Relaxed structures from a DFT study of Au on Si's site in SiO2 (P3221)

They can include metastable forms and reference structures, such as a clean host or a free molecule. Learned potentials proposed many of the starting structures, and made any amorphous part.

A periodic cell (1 Au, 48 O and 23 Si atoms, charge -3), relaxed in DD-RSH-CAM:
72
Lattice="-4.9196 -8.521 0 -9.8392 0 0 0 0 -10.8317" pbc="T T T"
Si -6.182 -1.941 -10.683
O -11.999 -6.042 -10.192
O -9.605 -1.967 -10.193
O -7.136 -5.967 -10.134
O -4.74 -1.641 -10.078
O -9.554 -6.775 -9.813
O -2.312 -2.492 -9.829
O -4.705 -6.57 -9.749
O -7.216 -2.471 -9.619
Si -11.005 -6.753 -9.108
Si -6.075 -6.346 -8.992
Si -3.652 -2.135 -9.039
Si -8.686 -2.429 -8.92
O -11.381 -8.23 -8.84
O -9.13 -3.978 -8.631
O -6.511 -7.708 -8.304
O -4.119 -3.447 -8.286
O -3.381 -0.97 -8.013
O -10.819 -5.713 -7.885
O -5.983 -5.167 -7.927
O -8.926 -1.658 -7.634
Au -12.883 -7.915 -7.51
Si -9.911 -4.527 -7.354
Si -5.084 -4.072 -7.166
Si -2.39 -0.023 -7.214
O -10.835 -3.479 -6.567
O -6.001 -2.941 -6.551
O -8.164 -7.549 -6.332
O -8.876 -5.073 -6.255
O -4.44 -7.339 -6.173
O -1.553 -0.933 -6.241
O -4.177 -4.739 -6.041
O -6.506 -0.408 -5.555
Si -10.873 -2.253 -5.547
Si -8.476 -6.33 -5.382
Si -3.838 -6.169 -5.357
Si -6.066 -1.842 -5.337
O -12.14 -6.099 -4.862
O -9.507 -1.984 -4.799
O -4.54 -1.915 -4.774
O -7.173 -5.951 -4.543
O -9.628 -6.734 -4.372
O -2.099 -2.627 -4.375
O -6.998 -2.591 -4.198
O -4.605 -6.202 -3.931
Si -11.08 -6.507 -3.763
Si -3.494 -2.281 -3.678
Si -8.443 -2.247 -3.659
Si -6.088 -6.27 -3.426
O -11.493 -7.719 -2.819
O -6.401 -7.709 -2.82
O -8.967 -3.515 -2.842
O -4.084 -3.474 -2.795
O -10.896 -5.268 -2.743
O -3.283 -1.045 -2.674
O -8.433 -1.004 -2.641
O -6.129 -5.16 -2.282
Si -9.97 -4.298 -1.903
Si -12.464 -8.486 -1.828
Si -2.427 -0.006 -1.842
Si -5.028 -4.15 -1.704
O -8.287 -7.499 -1.089
O -13.41 -7.444 -1.076
O -10.941 -3.289 -1.143
O -9.054 -5.069 -0.858
O -5.902 -3.104 -0.914
O -1.542 -0.772 -0.773
O -4.025 -4.915 -0.735
O -6.671 -0.713 -0.735
Si -13.43 -6.258 0.001
Si -8.507 -6.311 -0.039
Si -11.005 -2.137 -0.042

A periodic cell (1 Au, 48 O and 23 Si atoms, charge -4, net moment 1 μB), relaxed in DD-RSH-CAM:
72
Lattice="-4.9196 -8.521 0 -9.8392 0 0 0 0 -10.8317" pbc="T T T"
Si -8.642 -6.289 -10.67
O -12.076 -6.054 -10.176
O -9.717 -1.968 -10.074
O -7.255 -5.939 -9.962
O -2.42 -2.496 -9.853
O -4.767 -6.481 -9.774
O -7.221 -2.514 -9.76
O -4.892 -1.596 -9.787
O -9.67 -6.714 -9.544
Si -8.593 -2.374 -8.97
Si -3.707 -2.154 -8.962
Si -11.175 -6.585 -8.943
Si -6.088 -6.316 -8.931
O -9.06 -3.846 -8.438
O -6.49 -7.698 -8.249
O -4.05 -3.498 -8.176
Au -12.228 -8.261 -7.871
O -11.068 -5.337 -7.916
O -3.269 -1.066 -7.87
O -5.947 -5.197 -7.809
O -8.618 -1.425 -7.755
Si -10.025 -4.336 -7.278
Si -7.318 -8.488 -7.148
Si -5.03 -4.099 -7.073
O -13.669 -7.119 -6.677
O -10.878 -3.175 -6.591
O -5.975 -2.985 -6.475
O -8.26 -7.461 -6.383
O -9.182 -5.068 -6.132
O -1.465 -0.664 -6.072
O -4.159 -4.708 -5.887
O -6.434 -0.43 -5.841
Si -3.754 -6.219 -5.431
Si -10.861 -2.062 -5.448
Si -8.65 -6.333 -5.337
Si -6.065 -1.821 -5.336
O -9.457 -2.011 -4.778
O -4.562 -1.79 -4.705
O -12.203 -6.139 -4.619
O -7.347 -5.899 -4.529
O -9.722 -6.87 -4.308
O -4.849 -6.562 -4.285
O -2.1 -2.434 -4.315
O -7.018 -2.443 -4.184
Si -11.118 -6.604 -3.551
Si -3.51 -2.177 -3.616
Si -6.175 -6.254 -3.505
Si -8.44 -2.129 -3.524
O -8.984 -3.469 -2.783
O -3.957 -3.485 -2.845
O -8.58 -0.732 -2.801
O -6.595 -7.563 -2.698
O -11.487 -7.824 -2.64
O -10.82 -5.312 -2.632
O -3.368 -0.983 -2.551
O -6.013 -5.036 -2.488
Si -9.957 -4.26 -1.821
Si -7.456 -8.449 -1.706
Si -4.844 -4.218 -1.738
Si -7.423 -0.302 -1.603
O -7.186 -1.936 -1.421
O -3.897 -5.319 -1.094
O -10.966 -3.232 -1.128
O -8.399 -7.485 -0.871
O -13.428 -7.85 -0.798
O -9.138 -5.03 -0.679
O -1.596 -0.711 -0.697
O -5.323 -3.231 -0.633
O -6.284 -0.26 -0.326
Si -13.445 -6.475 -0.043
Si -1.236 -2.105 -0.003
Si -6.179 -1.892 -0.045

A periodic cell (1 Au, 48 O and 23 Si atoms, charge -5), relaxed in DD-RSH-CAM:
72
Lattice="-4.9196 -8.521 0 -9.8392 0 0 0 0 -10.8317" pbc="T T T"
Si -11.04 -2.129 -10.819
Si -8.595 -6.31 -10.683
O -11.994 -6.025 -10.265
O -9.681 -1.967 -10.07
O -7.187 -5.944 -10.013
O -4.703 -6.462 -9.759
O -2.389 -2.479 -9.827
O -4.851 -1.572 -9.81
O -7.174 -2.489 -9.745
O -9.61 -6.693 -9.553
Si -11.156 -6.636 -8.977
Si -8.546 -2.347 -8.955
Si -3.689 -2.119 -8.954
Si -6.04 -6.297 -8.94
O -9.002 -3.838 -8.455
O -6.48 -7.672 -8.266
O -4.047 -3.447 -8.149
O -11.045 -5.303 -8.008
Au -12.174 -8.274 -7.908
O -3.248 -1.022 -7.875
O -5.949 -5.141 -7.849
O -8.61 -1.431 -7.724
Si -10.006 -4.342 -7.335
Si -7.276 -8.464 -7.148
Si -5.046 -4.059 -7.068
O -10.861 -3.188 -6.626
O -4.188 -7.149 -6.516
O -6.002 -2.942 -6.482
O -8.203 -7.449 -6.351
O -9.167 -5.07 -6.172
O -1.462 -0.689 -6.075
O -4.195 -4.66 -5.867
O -6.553 -0.422 -5.674
Si -10.86 -2.092 -5.472
Si -3.867 -6.196 -5.382
Si -8.65 -6.314 -5.342
Si -6.112 -1.823 -5.295
O -9.469 -2.053 -4.776
O -12.243 -6.126 -4.674
O -4.589 -1.801 -4.695
O -7.379 -5.866 -4.483
O -2.12 -2.478 -4.353
O -9.752 -6.85 -4.346
O -4.833 -6.388 -4.086
O -7.027 -2.53 -4.149
Si -11.166 -6.608 -3.611
Si -3.521 -2.218 -3.634
Si -8.454 -2.163 -3.523
Si -6.229 -6.199 -3.424
O -3.989 -3.522 -2.864
O -9.022 -3.491 -2.787
O -8.583 -0.756 -2.818
O -11.528 -7.825 -2.7
O -6.619 -7.562 -2.695
O -10.857 -5.326 -2.659
O -3.338 -1.03 -2.564
O -6.125 -5.002 -2.374
Si -9.973 -4.306 -1.828
Si -7.442 -8.491 -1.708
Si -4.867 -4.228 -1.724
Si -7.409 -0.319 -1.632
O -7.254 -1.954 -1.366
O -3.929 -5.346 -1.105
O -10.957 -3.286 -1.086
O -8.369 -7.541 -0.851
O -13.383 -7.868 -0.789
O -9.1 -5.086 -0.741
O -1.554 -0.756 -0.73
O -5.292 -3.193 -0.645
O -6.17 -0.273 -0.466
Si -6.154 -1.87 -0.052
Si -13.388 -6.481 -0.042

A periodic cell (48 O and 24 Si atoms), relaxed in HSE06:
72
Lattice="-4.9196 -8.521 0 -9.8392 0 0 0 0 -10.8317" pbc="T T T"
Si -8.547 -6.278 -10.825
Si -6.071 -2.002 -10.825
Si -1.153 -1.991 -10.83
O -11.999 -6.029 -10.17
O -7.101 -6.024 -10.168
O -9.542 -1.755 -10.174
O -4.623 -1.753 -10.168
O -9.547 -6.821 -9.682
O -4.631 -6.752 -9.688
O -7.083 -2.509 -9.676
O -2.161 -2.505 -9.681
Si -10.991 -6.551 -9.025
Si -6.078 -6.52 -9.025
Si -8.536 -2.274 -9.026
Si -3.609 -2.264 -9.023
O -11.527 -7.927 -8.389
O -6.582 -7.906 -8.377
O -9.06 -3.657 -8.393
O -4.131 -3.647 -8.387
O -10.894 -5.442 -7.859
O -5.997 -5.407 -7.861
O -3.517 -1.159 -7.851
O -8.459 -1.171 -7.849
Si -9.967 -4.292 -7.222
Si -5.052 -4.274 -7.22
Si -7.525 -0.026 -7.217
Si -2.577 -0.02 -7.211
O -13.379 -7.409 -6.57
O -10.91 -3.164 -6.566
O -5.977 -3.136 -6.559
O -8.429 -7.411 -6.546
O -9.012 -4.901 -6.075
O -4.107 -4.9 -6.074
O -1.627 -0.651 -6.071
O -6.58 -0.636 -6.063
Si -13.432 -6.279 -5.42
Si -8.498 -6.272 -5.407
Si -10.971 -2.034 -5.414
Si -6.047 -2.007 -5.41
O -11.968 -6.047 -4.794
O -7.042 -6.027 -4.768
O -9.513 -1.818 -4.772
O -4.592 -1.748 -4.774
O -2.144 -2.507 -4.253
O -4.585 -6.755 -4.242
O -9.506 -6.742 -4.24
O -7.044 -2.502 -4.24
Si -10.969 -6.506 -3.613
Si -6.041 -6.519 -3.602
Si -8.501 -2.267 -3.599
Si -3.596 -2.252 -3.61
O -6.563 -7.899 -2.961
O -4.128 -3.627 -2.967
O -11.476 -7.878 -2.943
O -8.987 -3.638 -2.912
O -10.922 -5.356 -2.484
O -8.446 -1.111 -2.475
O -3.516 -1.135 -2.451
O -5.977 -5.401 -2.442
Si -12.429 -8.509 -1.806
Si -7.508 -8.512 -1.806
Si -5.048 -4.255 -1.802
Si -9.977 -4.25 -1.795
O -13.367 -7.374 -1.159
O -8.446 -7.365 -1.179
O -10.906 -3.093 -1.173
O -5.988 -3.122 -1.151
O -9.101 -4.9 -0.609
O -4.106 -4.87 -0.647
O -6.592 -0.626 -0.644
O -1.671 -0.604 -0.629
Si -13.448 -6.256 0

A periodic cell (48 O and 24 Si atoms), relaxed in DD-RSH-CAM:
72
Lattice="-4.9196 -8.521 0 -9.8392 0 0 0 0 -10.8317" pbc="T T T"
Si -13.464 -6.291 -10.829
O -7.136 -6.051 -10.153
O -12.047 -6.054 -10.146
O -4.705 -1.804 -10.134
O -9.624 -1.744 -10.112
O -9.588 -6.735 -9.709
O -4.675 -6.723 -9.713
O -7.172 -2.497 -9.747
O -2.238 -2.497 -9.745
Si -11.003 -6.497 -9.028
Si -6.09 -6.474 -9.03
Si -8.565 -2.224 -9.026
Si -3.635 -2.227 -9.034
O -11.481 -7.841 -8.328
O -6.565 -7.804 -8.302
O -9.064 -3.564 -8.329
O -4.099 -3.556 -8.297
O -3.492 -1.061 -7.961
O -10.891 -5.353 -7.925
O -5.972 -5.314 -7.947
O -8.401 -1.094 -7.916
Si -9.965 -4.272 -7.223
Si -5.044 -4.249 -7.218
Si -7.482 0 -7.22
Si -2.567 0 -7.22
O -8.412 -7.46 -6.481
O -13.322 -7.428 -6.524
O -10.89 -3.205 -6.495
O -5.969 -3.166 -6.516
O -9.023 -4.966 -6.142
O -4.146 -4.958 -6.11
O -6.562 -0.679 -6.11
O -1.646 -0.716 -6.138
Si -8.554 -6.294 -5.407
Si -3.647 -6.298 -5.414
Si -11.008 -2.046 -5.41
Si -6.08 -2.024 -5.413
O -12.086 -6.029 -4.699
O -7.155 -6.024 -4.698
O -9.593 -1.798 -4.729
O -4.666 -1.786 -4.731
O -4.703 -6.776 -4.325
O -9.621 -6.717 -4.303
O -7.127 -2.466 -4.293
O -2.214 -2.469 -4.286
Si -11.023 -6.469 -3.598
Si -6.097 -6.505 -3.608
Si -8.544 -2.228 -3.611
Si -3.632 -2.231 -3.607
O -11.498 -7.812 -2.892
O -6.599 -7.847 -2.92
O -9.012 -3.576 -2.906
O -4.123 -3.578 -2.918
O -5.934 -5.384 -2.492
O -10.886 -5.322 -2.502
O -8.431 -1.075 -2.518
O -3.519 -1.097 -2.494
Si -12.423 -8.519 -1.804
Si -7.517 -8.52 -1.804
Si -5.027 -4.272 -1.806
Si -9.947 -4.246 -1.803
O -13.351 -7.442 -1.092
O -8.438 -7.421 -1.115
O -5.965 -3.193 -1.11
O -10.851 -3.132 -1.118
O -9.047 -4.943 -0.689
O -4.096 -4.943 -0.701
O -6.583 -0.707 -0.714
O -1.682 -0.672 -0.687
Si -8.553 -6.288 -0.001
Si -6.107 -2.051 -0.009
Si -1.178 -2.013 0.001

A periodic cell (1 Au, 48 O and 23 Si atoms, charge -1), relaxed in HSE06:
72
Lattice="-4.9196 -8.521 0 -9.8392 0 0 0 0 -10.8317" pbc="T T T"
Si -8.539 -6.313 -10.818
Si -10.944 -1.941 -10.734
O -11.992 -5.75 -10.378
O -4.779 -1.837 -10.183
O -7.241 -2.862 -10.125
O -7.176 -6.043 -10.023
O -9.684 -6.951 -9.886
O -9.577 -1.685 -9.929
O -4.642 -6.513 -9.65
O -2.252 -2.464 -9.736
Si -11.144 -6.577 -9.265
Si -8.426 -2.494 -9.098
Si -3.682 -2.194 -9.063
O -12.083 -7.852 -9.031
Si -6.056 -6.349 -8.919
O -9.108 -3.86 -8.568
O -6.47 -7.725 -8.203
O -4.105 -3.504 -8.245
O -10.847 -5.625 -7.997
O -3.532 -0.954 -8.047
O -6.003 -5.196 -7.788
O -7.786 -1.802 -7.84
Si -9.982 -4.446 -7.356
Si -7.459 -8.519 -7.222
Au -7.477 -0.002 -7.227
Si -5.066 -4.078 -7.083
O -10.917 -3.321 -6.66
O -12.741 -6.729 -6.623
O -8.447 -7.562 -6.395
O -5.93 -2.905 -6.433
O -9.024 -5.014 -6.188
O -1.55 -0.794 -6.242
O -4.193 -4.668 -5.873
Si -10.974 -2.171 -5.527
Si -8.594 -6.325 -5.375
O -7.16 -0.669 -5.42
Si -3.509 -6.035 -5.35
Si -6.224 -1.944 -5.173
O -9.561 -2.005 -4.794
O -7.161 -6.056 -4.707
O -4.764 -1.571 -4.551
O -4.648 -6.838 -4.499
O -2.255 -2.479 -4.424
O -12.144 -5.669 -4.345
O -9.684 -6.685 -4.248
O -7.074 -2.764 -4.058
Si -6.02 -6.579 -3.702
Si -8.559 -2.352 -3.58
Si -3.615 -2.21 -3.625
Si -11.061 -6.433 -3.452
O -4.042 -3.659 -3.076
O -6.47 -7.969 -3.016
O -11.599 -7.846 -2.913
O -9.099 -3.703 -2.892
O -5.878 -5.465 -2.55
O -8.552 -1.131 -2.505
O -3.366 -1.2 -2.383
O -10.853 -5.476 -2.177
Si -5.018 -4.251 -1.953
Si -12.553 -8.518 -1.806
Si -2.462 0 -1.804
Si -9.945 -4.267 -1.658
O -5.921 -3.034 -1.442
O -8.291 -7.325 -1.227
O -13.466 -7.38 -1.107
O -10.799 -3.051 -1.056
O -4.177 -4.812 -0.715
O -6.684 -0.673 -0.699
O -1.552 -0.55 -0.588
O -8.972 -4.867 -0.536
Si -6.147 -2.088 -0.164
Si -3.636 -6.164 -0.028

A periodic cell (1 Au, 48 O and 23 Si atoms, charge -2, net moment 1 μB), relaxed in HSE06:
72
Lattice="-4.9196 -8.521 0 -9.8392 0 0 0 0 -10.8317" pbc="T T T"
Si -8.49 -6.296 -10.787
Si -13.4 -6.226 -10.792
Si -6.169 -2.071 -10.816
Si -10.937 -2.023 -10.813
O -11.923 -5.984 -10.228
O -4.72 -1.799 -10.174
O -7.098 -5.957 -10.053
O -9.551 -1.824 -10.048
O -9.529 -6.908 -9.751
O -2.233 -2.525 -9.794
O -7.168 -2.714 -9.741
O -4.618 -6.514 -9.617
Si -11.041 -6.83 -9.11
Si -3.626 -2.189 -9.068
Si -8.586 -2.586 -8.967
O -11.643 -8.243 -8.857
Si -6.023 -6.278 -8.889
O -9.234 -4.056 -8.673
O -6.445 -7.654 -8.171
O -4.04 -3.489 -8.23
O -3.427 -0.938 -8.09
O -10.889 -5.824 -7.824
O -6.017 -5.084 -7.801
O -8.542 -1.935 -7.543
Si -10.015 -4.575 -7.352
Au -8.328 -0.005 -7.217
Si -2.474 -0.003 -7.217
Si -5.092 -3.952 -7.086
O -13.473 -6.597 -6.89
O -10.937 -3.441 -6.636
O -5.962 -2.7 -6.614
O -8.343 -7.59 -6.339
O -1.521 -0.873 -6.265
O -8.962 -5.04 -6.211
O -4.309 -4.469 -5.766
O -6.718 -0.283 -5.58
Si -3.665 -5.941 -5.468
Si -10.941 -2.249 -5.547
Si -8.542 -6.334 -5.367
Si -6.117 -1.696 -5.327
O -9.536 -2.017 -4.819
O -12.081 -5.816 -4.703
O -4.607 -1.618 -4.682
O -7.147 -5.993 -4.647
O -4.626 -6.693 -4.378
O -2.175 -2.57 -4.383
O -9.632 -6.72 -4.257
O -7.001 -2.543 -4.211
Si -6.018 -6.494 -3.62
Si -11.083 -6.448 -3.621
Si -8.476 -2.297 -3.645
Si -3.566 -2.23 -3.648
O -6.439 -7.906 -2.971
O -4.084 -3.584 -2.952
O -11.599 -7.762 -2.862
O -8.922 -3.655 -2.895
O -8.54 -1.072 -2.579
O -10.903 -5.332 -2.462
O -3.345 -1.152 -2.454
O -5.903 -5.41 -2.442
Si -12.536 -8.519 -1.804
Si -9.913 -4.274 -1.793
Si -4.995 -4.245 -1.811
Si -2.442 0 -1.802
O -5.98 -3.178 -1.151
O -10.816 -3.107 -1.16
O -8.268 -7.373 -1.149
O -13.463 -7.444 -1.035
O -9.012 -4.945 -0.651
O -4.014 -4.866 -0.702
O -6.689 -0.756 -0.738
O -1.517 -0.612 -0.634

A periodic cell (1 Au, 48 O and 23 Si atoms, charge -3), relaxed in HSE06:
72
Lattice="-4.9196 -8.521 0 -9.8392 0 0 0 0 -10.8317" pbc="T T T"
Si -13.421 -6.228 -10.827
Si -6.166 -1.921 -10.681
O -11.955 -6.047 -10.211
O -7.11 -5.949 -10.169
O -9.523 -1.929 -10.248
O -4.67 -1.655 -10.142
O -2.226 -2.506 -9.762
O -9.512 -6.828 -9.748
O -4.675 -6.582 -9.714
O -7.15 -2.507 -9.568
Si -11.005 -6.793 -9.075
Si -6.083 -6.377 -8.991
Si -3.63 -2.181 -9.04
Si -8.663 -2.436 -8.922
O -11.369 -8.305 -8.83
O -9.147 -4.001 -8.668
O -6.535 -7.784 -8.362
O -4.145 -3.534 -8.353
O -6.043 -5.222 -7.871
O -3.441 -1.041 -7.94
O -10.832 -5.738 -7.841
O -8.952 -1.673 -7.615
Au -12.887 -7.933 -7.528
Si -9.942 -4.498 -7.355
Si -5.112 -4.087 -7.169
Si -2.438 -0.026 -7.21
O -10.914 -3.429 -6.616
O -6.023 -2.909 -6.59
O -8.229 -7.477 -6.407
O -4.448 -7.337 -6.206
O -8.903 -4.969 -6.197
O -1.576 -0.857 -6.161
O -4.177 -4.712 -6.017
Si -10.866 -2.225 -5.542
O -6.498 -0.354 -5.54
Si -8.458 -6.276 -5.386
Si -3.805 -6.174 -5.373
Si -6.039 -1.805 -5.35
O -12.077 -6.086 -4.916
O -9.451 -1.978 -4.842
O -4.47 -1.882 -4.843
O -7.091 -5.921 -4.609
O -9.559 -6.724 -4.308
O -2.042 -2.646 -4.316
O -6.933 -2.587 -4.168
O -4.538 -6.256 -3.906
Si -11.063 -6.529 -3.763
Si -8.418 -2.28 -3.659
Si -3.485 -2.305 -3.683
Si -6.054 -6.31 -3.442
O -11.499 -7.782 -2.859
O -6.424 -7.777 -2.888
O -8.957 -3.601 -2.901
O -4.117 -3.541 -2.862
O -10.961 -5.301 -2.688
O -8.474 -1.056 -2.589
O -3.341 -1.093 -2.61
O -6.138 -5.227 -2.25
Si -10.005 -4.289 -1.902
Si -12.493 -8.486 -1.822
Si -7.39 -8.519 -1.84
Si -5.058 -4.151 -1.71
O -8.353 -7.439 -1.154
O -10.969 -3.202 -1.204
O -13.452 -7.392 -1.123
O -5.968 -3.058 -0.992
O -9.113 -5.001 -0.773
O -4.034 -4.837 -0.672
O -1.568 -0.682 -0.702
O -6.693 -0.649 -0.673
Si -8.525 -6.289 -0.024
Si -10.974 -2.087 -0.039

A periodic cell (1 Au, 48 O and 23 Si atoms, charge +1, net moment 2 μB), relaxed in DD-RSH-CAM:
72
Lattice="-4.9196 -8.521 0 -9.8392 0 0 0 0 -10.8317" pbc="T T T"
Si -10.959 -2.004 -10.749
O -12.092 -5.837 -10.32
O -4.776 -1.771 -10.17
O -7.166 -6.064 -10.004
O -7.192 -2.742 -10.005
O -9.596 -1.75 -9.951
O -9.675 -6.873 -9.885
O -4.645 -6.598 -9.667
O -2.271 -2.434 -9.742
Si -11.053 -6.406 -9.294
Si -8.464 -2.491 -9.098
Si -3.677 -2.14 -9.076
O -11.983 -7.811 -8.947
Si -6.048 -6.385 -8.929
O -9.067 -3.853 -8.521
O -4.129 -3.43 -8.265
O -6.451 -7.718 -8.17
O -3.505 -0.925 -8.063
O -10.872 -5.552 -7.986
O -5.914 -5.227 -7.836
O -7.984 -1.725 -7.786
Si -9.941 -4.414 -7.315
Si -5.072 -4.058 -7.158
Au -7.533 -0.026 -7.184
Si -2.522 -0.004 -7.22
O -10.853 -3.312 -6.626
O -12.655 -6.752 -6.467
O -5.993 -2.962 -6.478
O -8.423 -7.577 -6.402
O -1.554 -0.814 -6.257
O -9.035 -5.076 -6.196
O -4.157 -4.658 -5.976
Si -10.995 -2.164 -5.517
O -7.143 -0.727 -5.496
Si -8.586 -6.366 -5.386
Si -3.564 -5.884 -5.206
Si -6.243 -2.044 -5.2
O -7.177 -6.096 -4.713
O -9.623 -1.973 -4.741
O -4.818 -1.668 -4.584
O -4.667 -6.713 -4.452
O -2.321 -2.51 -4.498
O -12.057 -5.71 -4.432
O -9.678 -6.723 -4.279
O -7.155 -2.76 -4.114
Si -6.069 -6.521 -3.666
Si -3.632 -2.209 -3.659
Si -8.599 -2.335 -3.572
Si -11.008 -6.454 -3.457
O -6.438 -7.886 -2.95
O -4.056 -3.619 -3.038
O -11.616 -7.811 -2.916
O -9.113 -3.644 -2.845
O -5.927 -5.358 -2.601
O -8.501 -1.111 -2.545
O -3.348 -1.139 -2.509
O -10.822 -5.466 -2.237
Si -5.038 -4.222 -1.943
Si -7.61 -0.008 -1.822
Si -2.435 -0.031 -1.823
Si -9.921 -4.295 -1.659
O -5.912 -3.049 -1.349
O -13.439 -7.426 -1.096
O -8.256 -7.421 -1.146
O -10.805 -3.189 -0.959
O -4.21 -4.89 -0.765
O -6.683 -0.679 -0.713
O -1.525 -0.672 -0.685
O -8.931 -4.941 -0.599
Si -3.706 -6.211 -0.071
Si -6.128 -2.054 -0.134
Si -8.483 -6.339 -0.006

A periodic cell (1 Au, 48 O and 23 Si atoms, charge -1), relaxed in DD-RSH-CAM:
72
Lattice="-4.9196 -8.521 0 -9.8392 0 0 0 0 -10.8317" pbc="T T T"
Si -8.546 -6.375 -10.765
Si -10.965 -2.015 -10.725
O -12.047 -5.764 -10.399
O -7.331 -2.844 -10.203
O -4.88 -1.839 -10.081
O -9.759 -6.924 -9.896
O -7.25 -6.098 -9.9
O -9.652 -1.727 -9.873
O -2.342 -2.433 -9.794
O -4.702 -6.481 -9.724
Si -11.196 -6.536 -9.28
Si -8.442 -2.486 -9.113
O -12.134 -7.766 -8.974
Si -3.704 -2.114 -9.048
Si -6.043 -6.31 -8.899
O -9.082 -3.831 -8.532
O -3.442 -0.825 -8.153
O -6.383 -7.621 -8.072
O -10.89 -5.553 -8.064
O -4.064 -3.345 -8.122
O -7.712 -1.748 -7.951
O -5.91 -5.11 -7.861
Si -9.952 -4.484 -7.376
Au -7.48 -0.001 -7.226
Si -2.453 0 -7.223
Si -5.033 -4.039 -7.065
O -10.827 -3.41 -6.581
O -12.654 -6.777 -6.506
O -5.97 -2.97 -6.375
O -1.463 -0.902 -6.375
O -8.358 -7.695 -6.289
O -8.987 -5.178 -6.316
O -4.166 -4.693 -5.908
Si -10.963 -2.211 -5.544
O -7.215 -0.755 -5.476
Si -8.618 -6.408 -5.392
Si -3.524 -6.039 -5.332
Si -6.276 -1.984 -5.162
O -7.254 -6.087 -4.652
O -9.623 -2.038 -4.717
O -4.726 -6.794 -4.558
O -2.332 -2.421 -4.545
O -4.84 -1.596 -4.544
O -9.789 -6.686 -4.353
O -12.239 -5.683 -4.254
O -7.129 -2.752 -4.043
Si -6.043 -6.504 -3.713
Si -3.627 -2.146 -3.677
Si -11.087 -6.429 -3.464
Si -8.582 -2.327 -3.546
O -3.983 -3.55 -3.036
O -11.592 -7.814 -2.878
O -6.416 -7.825 -2.906
O -9.086 -3.619 -2.778
O -5.862 -5.303 -2.696
O -8.524 -1.079 -2.544
O -3.319 -1.084 -2.526
O -10.762 -5.482 -2.236
Si -4.974 -4.202 -1.99
Si -12.531 -8.519 -1.805
Si -2.408 0 -1.805
Si -9.895 -4.316 -1.621
O -5.836 -3.031 -1.379
O -13.441 -7.436 -1.068
O -8.239 -7.438 -1.083
O -10.778 -3.214 -0.911
O -4.169 -4.899 -0.83
O -6.678 -0.706 -0.731
O -1.496 -0.695 -0.702
O -8.906 -4.974 -0.577
Si -3.661 -6.19 -0.064
Si -6.173 -2.093 -0.148

A periodic cell (1 Au, 48 O and 23 Si atoms, charge -2, net moment 1 μB), relaxed in DD-RSH-CAM:
72
Lattice="-4.9196 -8.521 0 -9.8392 0 0 0 0 -10.8317" pbc="T T T"
Si -13.423 -6.26 -10.797
Si -8.491 -6.318 -10.78
Si -10.963 -2.06 -10.807
Si -6.181 -2.085 -10.813
O -11.988 -5.978 -10.199
O -4.789 -1.787 -10.104
O -7.157 -5.974 -9.975
O -9.63 -1.852 -9.985
O -2.312 -2.496 -9.85
O -9.594 -6.871 -9.808
O -7.238 -2.682 -9.796
O -4.677 -6.512 -9.668
Si -11.066 -6.796 -9.129
Si -3.647 -2.138 -9.063
Si -8.606 -2.579 -8.968
O -11.655 -8.19 -8.865
Si -6.028 -6.257 -8.878
O -9.218 -4.041 -8.65
O -4.021 -3.395 -8.173
O -6.418 -7.589 -8.099
O -3.37 -0.873 -8.146
O -10.877 -5.796 -7.866
O -5.938 -5.045 -7.841
O -8.505 -1.922 -7.574
Si -9.985 -4.596 -7.359
Au -8.273 -0.006 -7.214
Si -2.43 -0.004 -7.216
Si -5.061 -3.932 -7.081
O -13.436 -6.613 -6.857
O -10.857 -3.481 -6.596
O -5.948 -2.728 -6.574
O -8.284 -7.656 -6.281
O -8.943 -5.138 -6.271
O -1.493 -0.938 -6.339
O -4.292 -4.484 -5.79
Si -10.945 -2.271 -5.558
O -6.732 -0.338 -5.573
Si -3.685 -5.947 -5.467
Si -8.562 -6.386 -5.373
Si -6.142 -1.731 -5.309
O -9.595 -2.019 -4.768
O -7.226 -6.02 -4.592
O -12.15 -5.846 -4.649
O -4.673 -1.656 -4.624
O -2.236 -2.55 -4.461
O -4.705 -6.663 -4.439
O -9.701 -6.732 -4.325
O -7.065 -2.551 -4.243
Si -3.569 -2.208 -3.654
Si -6.044 -6.456 -3.626
Si -11.095 -6.433 -3.623
Si -8.498 -2.265 -3.64
O -6.408 -7.835 -2.915
O -4.049 -3.525 -2.899
O -11.583 -7.701 -2.804
O -8.917 -3.571 -2.827
O -8.496 -1.017 -2.631
O -10.836 -5.292 -2.53
O -5.879 -5.337 -2.512
O -3.278 -1.108 -2.519
Si -12.507 -8.519 -1.804
Si -9.88 -4.278 -1.785
Si -4.963 -4.241 -1.818
Si -2.394 0 -1.802
O -8.2 -7.416 -1.084
O -10.79 -3.178 -1.089
O -5.913 -3.215 -1.082
O -13.423 -7.501 -0.984
O -4.009 -4.95 -0.769
O -6.672 -0.815 -0.795
O -8.977 -5.004 -0.704
O -1.485 -0.682 -0.69
